CsNa2H3 (Immm)

The starting structure is a calculated one, made by putting other elements into a structure from the Materials Project or the Crystallography Open Database and relaxing it with the learned potential PET-OMat.

We optimised the atoms and lattice with plane-wave HSE06 in our DFT code, keeping the symmetry. We then ran BLYP+SOC (our DFT code) on the result. For comparison we relaxed it with r2SCAN (our DFT code) and the machine-learned potential SevenNet-l3i5.

Computing times, on virtual CPUs of a shared AMD EPYC server
Method | k-points | One run
HSE06 (our DFT code) | 7×7×7 | 46 s on 2 CPUs
HSE06 (VASP) | 4×4×4 | not given
r2SCAN (our DFT code) | 7×7×7 | 35 s on 1 CPU
BLYP+SOC (our DFT code) | 7×7×7 | 1.7 min on 1 CPU
TPSS (VASP) | 7×7×7 | not given
mBEEF (VASP) | 7×7×7 | not given
HSEsol (VASP) | 4×4×4 | not given
SevenNet-l3i5 | n/a | under 1 s on 1 CPU
One run is the wall time to compute the 6-atom cell from scratch, at fixed geometry with those k-points, plus any analysis of its bands, orbitals and charges, which differs between methods. Semilocal runs correct the energies, forces and stresses of HSE06 (VASP) and HSEsol (VASP) for a coarse k-mesh, and a single run's time leaves them out.

The crystal is orthorhombic (Immm). Its primitive cell in fractional coordinates:
a, b, c = 4.175, 4.765, 6.75 Å; α, β, γ = 110.67°, 71.98°, 90°
H 0.5 0.5 0
H 0.2783 0.2217 0.4433
H 0.7217 0.7783 0.5567
Na 0.6902 0.3098 0.6196
Na 0.3098 0.6902 0.3804
Cs 0 0 0

Property | Method and value
Band gap (eV) | HSE06 gives 3.86, r2SCAN gives 3.42, BLYP+SOC gives 3.15
Formation energy (eV/atom) | HSE06 gives −0.205, r2SCAN gives −0.274, SevenNet-l3i5 gives −0.162
Volume per atom (Å³) | HSE06 gives 19.76, r2SCAN gives 19.58, SevenNet-l3i5 gives 20.53
Bulk modulus (GPa) | SevenNet-l3i5 gives 19
Harmonic-mean electron mass (m_e) | BLYP+SOC gives 0.538
Harmonic-mean hole mass (m_e) | r2SCAN gives 1.10, BLYP+SOC gives 1.18

In HSE06 the gap is indirect; the valence edge is mainly H s; the conduction edge is mainly Cs d and Na s. Local-orbital LDA in the program CP2K disagrees on the harmonic-mean hole mass, giving 0.27 m_e.

At 0 K, PBEsol in the program Quantum ESPRESSO finds no imaginary vibration at the zone centre.